Relaxed structures: CaLa2FeO6

In CaLa2FeO6, every La atom was replaced by Sc, Y, Nd or Lu. Each began in the structure of CaLa2FeO6, and the atoms and the lattice relaxed within its symmetry.

CaSc2FeO6 (R-3), held on the lattice of CaLa2FeO6, spin-polarized, relaxed in PBEsol (VASP):
{"group": "R-3", "cell": {"a": 5.752, "c": 13.213}, "sites": [["Ca", "3b", 0, 0, 0.5], ["Fe", "3a", 0, 0, 0], ["O", "18f", 0.0097, 0.2737, 0.913], ["Sc", "6c", 0, 0, 0.2015]]}
